Relaxed structures: SnGe4S2Se3

One point defect at a time was put into SnGe4S2Se3: Ge vacancy (site 1 of 4); Ge vacancy (site 2 of 4); Se-on-Sn antisite. The perfect cell has 40 atoms. Its lattice was held, and the atoms relaxed.

SnGe4S2Se3 (R3m), relaxed in PBEsol (our DFT code):
{"group": "R3m", "cell": {"a": 3.907, "c": 49.335}, "sites": [["Ge", "3a", 0, 0, 0.1964], ["Ge", "3a", 0, 0, 0.5965], ["Ge", "3a", 0, 0, 0.8018], ["Ge", "3a", 0, 0, 0.9966], ["S", "3a", 0, 0, 0.5043], ["S", "3a", 0, 0, 0.699], ["Se", "3a", 0, 0, 0.1065], ["Se", "3a", 0, 0, 0.3013], ["Se", "3a", 0, 0, 0.9012], ["Sn", "3a", 0, 0, 0.3963]]}

SnGe4S2Se3 (R3m), relaxed in r2SCAN (our DFT code) (doubtful: it relaxed to a cell whose proportions differ from the given one's by over 8%):
{"group": "R3m", "cell": {"a": 3.896, "c": 54.14}, "sites": [["Ge", "3a", 0, 0, 0.1952], ["Ge", "3a", 0, 0, 0.5945], ["Ge", "3a", 0, 0, 0.8002], ["Ge", "3a", 0, 0, 0.9941], ["S", "3a", 0, 0, 0.5067], ["S", "3a", 0, 0, 0.701], ["Se", "3a", 0, 0, 0.1087], ["Se", "3a", 0, 0, 0.3026], ["Se", "3a", 0, 0, 0.903], ["Sn", "3a", 0, 0, 0.3941]]}

SnGe4S2Se3 (R3m), relaxed in LDA (CP2K):
{"group": "R3m", "cell": {"a": 3.872, "c": 49.215}, "sites": [["Ge", "3a", 0, 0, 0.0037], ["Ge", "3a", 0, 0, 0.1986], ["Ge", "3a", 0, 0, 0.4038], ["Ge", "3a", 0, 0, 0.8038], ["S", "3a", 0, 0, 0.3006], ["S", "3a", 0, 0, 0.4954], ["Se", "3a", 0, 0, 0.0986], ["Se", "3a", 0, 0, 0.6984], ["Se", "3a", 0, 0, 0.8933], ["Sn", "3a", 0, 0, 0.6039]]}

A neutral Ge vacancy (site 1 of 4) in SnGe4S2Se3 (R3m), 40-atom cell, relaxed in PBEsol (our DFT code):
{"group": "R3m", "cell": {"a": 7.814, "c": 49.335}, "sites": [["Ge", "3a", 0, 0, 0.2001], ["Ge", "3a", 0, 0, 0.6039], ["Ge", "3a", 0, 0, 0.8036], ["Ge", "9b", 0.1677, 0.3354, 0.1349], ["Ge", "9b", 0.1677, 0.3354, 0.5298], ["Ge", "9b", 0.1681, 0.3362, 0.9293], ["Ge", "9b", 0.1691, 0.3382, 0.3287], ["S", "3a", 0, 0, 0.5035], ["S", "3a", 0, 0, 0.6985], ["S", "9b", 0.0068, 0.5034, 0.5042], ["S", "9b", 0.1691, 0.3382, 0.033], ["Se", "3a", 0, 0, 0.1057], ["Se", "3a", 0, 0, 0.3007], ["Se", "3a", 0, 0, 0.9008], ["Se", "9b", 0.0034, 0.5017, 0.3008], ["Se", "9b", 0.0045, 0.5023, 0.9006], ["Se", "9b", 0.1677, 0.3353, 0.4399], ["Sn", "3a", 0, 0, 0.3968], ["Sn", "9b", 0.1679, 0.3358, 0.7288]]}

A neutral Ge vacancy (site 1 of 4) in SnGe4S2Se3 (R3m), 40-atom cell, relaxed in r2SCAN (our DFT code) (doubtful: it relaxed to a cell whose proportions differ from the given one's by over 8%):
{"group": "R3m", "cell": {"a": 7.792, "c": 54.14}, "sites": [["Ge", "3a", 0, 0, 0.1992], ["Ge", "3a", 0, 0, 0.6037], ["Ge", "3a", 0, 0, 0.8028], ["Ge", "9b", 0.0002, 0.5001, 0.8018], ["Ge", "9b", 0.1679, 0.3359, 0.5291], ["Ge", "9b", 0.1698, 0.3397, 0.9257], ["Ge", "9b", 0.1703, 0.3406, 0.3237], ["S", "3a", 0, 0, 0.506], ["S", "3a", 0, 0, 0.7001], ["S", "9b", 0.0017, 0.5008, 0.702], ["S", "9b", 0.0052, 0.5026, 0.5073], ["Se", "3a", 0, 0, 0.1094], ["Se", "3a", 0, 0, 0.2992], ["Se", "3a", 0, 0, 0.9008], ["Se", "9b", 0.0009, 0.5004, 0.1106], ["Se", "9b", 0.0025, 0.5012, 0.9019], ["Se", "9b", 0.0058, 0.5029, 0.2999], ["Sn", "3a", 0, 0, 0.3947], ["Sn", "9b", 0.0016, 0.5008, 0.3939]]}

A neutral Ge vacancy (site 1 of 4) in SnGe4S2Se3 (R3m), 40-atom cell, relaxed in LDA (CP2K):
{"group": "R3m", "cell": {"a": 7.744, "c": 49.215}, "sites": [["Ge", "3a", 0, 0, 0.1971], ["Ge", "3a", 0, 0, 0.3961], ["Ge", "3a", 0, 0, 0.8003], ["Ge", "9b", 0.0008, 0.5004, 0.1986], ["Ge", "9b", 0.0011, 0.5005, 0.8037], ["Ge", "9b", 0.0027, 0.5014, 0.4044], ["Ge", "9b", 0.0052, 0.5026, 0.005], ["S", "3a", 0, 0, 0.3011], ["S", "3a", 0, 0, 0.4962], ["S", "9b", 0.0046, 0.5023, 0.3002], ["S", "9b", 0.1691, 0.3381, 0.8289], ["Se", "3a", 0, 0, 0.0991], ["Se", "3a", 0, 0, 0.6991], ["Se", "3a", 0, 0, 0.894], ["Se", "9b", 0.0018, 0.5009, 0.8933], ["Se", "9b", 0.1677, 0.3354, 0.0322], ["Se", "9b", 0.1681, 0.3361, 0.4325], ["Sn", "3a", 0, 0, 0.6035], ["Sn", "9b", 0.0021, 0.501, 0.6047]]}

A neutral Ge vacancy (site 2 of 4) in SnGe4S2Se3 (R3m), 40-atom cell, relaxed in PBEsol (our DFT code):
{"group": "R3m", "cell": {"a": 7.814, "c": 49.335}, "sites": [["Ge", "3a", 0, 0, 0.0976], ["Ge", "3a", 0, 0, 0.4995], ["Ge", "3a", 0, 0, 0.6964], ["Ge", "9b", 0.167, 0.334, 0.8307], ["Ge", "9b", 0.1677, 0.3354, 0.4297], ["Ge", "9b", 0.1703, 0.3406, 0.6335], ["Ge", "9b", 0.1705, 0.341, 0.028], ["S", "3a", 0, 0, 0.0027], ["S", "3a", 0, 0, 0.1995], ["S", "9b", 0.0056, 0.5028, 0.1995], ["S", "9b", 0.1686, 0.3372, 0.3369], ["Se", "3a", 0, 0, 0.4004], ["Se", "3a", 0, 0, 0.6056], ["Se", "3a", 0, 0, 0.8013], ["Se", "9b", 0.0008, 0.5004, 0.8019], ["Se", "9b", 0.1675, 0.3349, 0.7348], ["Se", "9b", 0.1676, 0.3352, 0.9387], ["Sn", "3a", 0, 0, 0.9027], ["Sn", "9b", 0.1669, 0.3338, 0.2304]]}

A neutral Ge vacancy (site 2 of 4) in SnGe4S2Se3 (R3m), 40-atom cell, relaxed in r2SCAN (our DFT code) (doubtful: it relaxed to a cell whose proportions differ from the given one's by over 8%):
{"group": "R3m", "cell": {"a": 7.792, "c": 54.14}, "sites": [["Ge", "3a", 0, 0, 0.0955], ["Ge", "3a", 0, 0, 0.4973], ["Ge", "3a", 0, 0, 0.694], ["Ge", "9b", 0.0001, 0.5001, 0.0951], ["Ge", "9b", 0.0003, 0.5002, 0.4962], ["Ge", "9b", 0.1683, 0.3365, 0.0262], ["Ge", "9b", 0.1726, 0.3452, 0.6287], ["S", "3a", 0, 0, 0.0033], ["S", "3a", 0, 0, 0.2019], ["S", "9b", 0.0026, 0.5013, 0.2033], ["S", "9b", 0.0039, 0.502, 0.0054], ["Se", "3a", 0, 0, 0.403], ["Se", "3a", 0, 0, 0.6047], ["Se", "3a", 0, 0, 0.8039], ["Se", "9b", 0.0008, 0.5004, 0.6051], ["Se", "9b", 0.001, 0.5005, 0.8048], ["Se", "9b", 0.0014, 0.5007, 0.4039], ["Sn", "3a", 0, 0, 0.9017], ["Sn", "9b", 0.1672, 0.3344, 0.2287]]}

A neutral Ge vacancy (site 2 of 4) in SnGe4S2Se3 (R3m), 40-atom cell, relaxed in LDA (CP2K):
{"group": "R3m", "cell": {"a": 7.744, "c": 49.215}, "sites": [["Ge", "3a", 0, 0, 0.0008], ["Ge", "3a", 0, 0, 0.4028], ["Ge", "3a", 0, 0, 0.8039], ["Ge", "9b", 0.0012, 0.5006, 0.4038], ["Ge", "9b", 0.0067, 0.5033, 0.8055], ["Ge", "9b", 0.0071, 0.5035, 0.2005], ["Ge", "9b", 0.1669, 0.3337, 0.3361], ["S", "3a", 0, 0, 0.3002], ["S", "3a", 0, 0, 0.497], ["S", "9b", 0.0037, 0.5018, 0.4964], ["S", "9b", 0.1686, 0.3371, 0.6333], ["Se", "3a", 0, 0, 0.0992], ["Se", "3a", 0, 0, 0.6983], ["Se", "3a", 0, 0, 0.8944], ["Se", "9b", 0.0013, 0.5007, 0.0983], ["Se", "9b", 0.0036, 0.5018, 0.8945], ["Se", "9b", 0.1669, 0.3339, 0.031], ["Sn", "3a", 0, 0, 0.597], ["Sn", "9b", 0.0005, 0.5003, 0.6033]]}

A neutral Se-on-Sn antisite in SnGe4S2Se3 (R3m), 40-atom cell, relaxed in PBEsol (our DFT code):
40
Lattice="3.9068 6.7667 0 -3.9068 6.7667 0 0 4.5111 16.4451" pbc="T T T"
S 2.002 8.118 1.427
S 0.215 11.213 1.427
S 0.106 4.576 1.61
S -1.941 7.905 1.608
Se 1.64 5.461 2.982
Sn -0.018 2.223 3.129
Sn -1.994 5.645 3.129
Sn 0.02 9.037 3.073
Se -0.045 13.511 5.187
Se -0.042 6.786 5.307
Se -1.961 10.109 5.307
Se 1.944 10.148 5.259
Ge -0.032 4.496 6.7
Ge -1.989 7.878 6.656
Ge 1.893 7.867 6.666
Ge -0.057 11.245 6.666
S 0.004 9.028 8.431
S -1.946 12.414 8.419
S 1.965 12.415 8.465
S 0.011 15.8 8.465
Ge -0.049 6.748 9.691
Ge -1.997 10.122 9.691
Ge 1.903 10.125 9.741
Ge -0.036 13.516 9.707
Se 0.027 4.53 11.565
Se -1.923 7.916 11.561
Se 1.998 7.922 11.578
Se 0.044 11.308 11.578
Ge 0.009 9.031 12.997
Ge 1.943 12.403 12.972
Ge -0.01 15.786 12.972
Ge -2.016 12.373 13.08
Se 0.104 6.797 14.828
Se -1.878 10.23 14.828
Se 1.999 10.18 14.859
Se 0.051 13.566 14.863
Ge 1.957 7.916 16.267
Ge -3.857 11.31 16.271
Ge 0.017 11.275 16.267
Ge 1.84 14.599 16.42

A neutral Se-on-Sn antisite in SnGe4S2Se3 (R3m), 40-atom cell, relaxed in r2SCAN (our DFT code) (doubtful: it relaxed to a cell whose proportions differ from the given one's by over 8%):
40
Lattice="3.8961 6.7482 0 -3.8961 6.7482 0 0 4.4988 18.0467" pbc="T T T"
S 2.073 8.195 1.464
S 0.339 11.2 1.464
S -1.884 7.913 1.783
S 0.189 4.611 2.265
Sn 0.127 9.074 3.056
Sn -0.011 2.136 3.247
Sn -2.055 5.676 3.247
Se 1.739 5.506 3.563
Se -0.124 6.702 6.024
Se -2.053 10.043 6.024
Se 1.882 10.088 5.979
Se -0.106 13.439 6.034
Ge -2.053 7.816 7.329
Ge 1.829 7.836 7.331
Ge -0.094 11.168 7.331
Ge -0.108 4.44 7.374
S -0.053 8.97 9.446
S -1.987 12.353 9.407
S 1.913 12.371 9.432
S -0.021 15.721 9.432
Ge -0.062 6.711 10.614
Ge -2.015 10.092 10.614
Ge -0.053 13.469 10.614
Ge 1.839 10.063 10.684
Se -1.927 7.888 12.724
Se 1.987 7.915 12.712
Se 0.053 11.265 12.712
Se 0.02 4.514 12.816
Ge 0.035 9.021 14.037
Ge 1.929 12.368 14.081
Ge -0.016 15.737 14.081
Ge -2.028 12.329 14.309
Se 0.177 6.773 16.121
Se -1.841 10.268 16.121
Se 2.03 10.173 16.223
Se 0.098 13.557 16.462
Ge -3.772 11.322 17.503
Ge 1.949 7.91 17.6
Ge 0.03 11.234 17.6
Ge 1.929 14.614 18.01

A neutral Se-on-Sn antisite in SnGe4S2Se3 (R3m), 40-atom cell, relaxed in LDA (CP2K):
40
Lattice="3.872 6.7066 0 -3.872 6.7066 0 0 4.471 16.4051" pbc="T T T"
S 2.007 8.073 1.406
S 0.248 11.12 1.406
S -1.917 7.839 1.621
S 0.175 4.575 1.746
Se 1.776 5.5 3.03
Sn 0.04 8.968 3.033
Sn -0.004 2.205 3.11
Sn -1.967 5.606 3.11
Se -0.072 13.375 5.205
Se -0.047 6.712 5.277
Se -1.958 10.021 5.277
Se 1.913 10.05 5.257
Ge -0.041 4.451 6.65
Ge -1.974 7.806 6.618
Ge 1.871 7.79 6.629
Ge -0.066 11.144 6.629
S -0.029 8.929 8.426
S -1.948 12.292 8.414
S 1.929 12.295 8.449
S -0.007 15.648 8.449
Ge -0.059 6.68 9.656
Ge -1.992 10.027 9.656
Ge 1.876 10.029 9.695
Ge -0.05 13.388 9.668
Se -1.919 7.838 11.547
Se 0.008 4.479 11.55
Se 1.966 7.843 11.561
Se 0.028 11.199 11.561
Ge 1.916 12.29 12.929
Ge -0.018 15.639 12.929
Ge -0.004 8.943 12.955
Ge -2.002 12.261 13.017
Se 0.098 6.742 14.806
Se -1.859 10.132 14.806
Se 1.98 10.088 14.84
Se 0.035 13.437 14.848
Ge 1.942 7.849 16.222
Ge -3.823 11.21 16.217
Ge 0.022 11.175 16.222
Ge 1.83 14.473 16.343
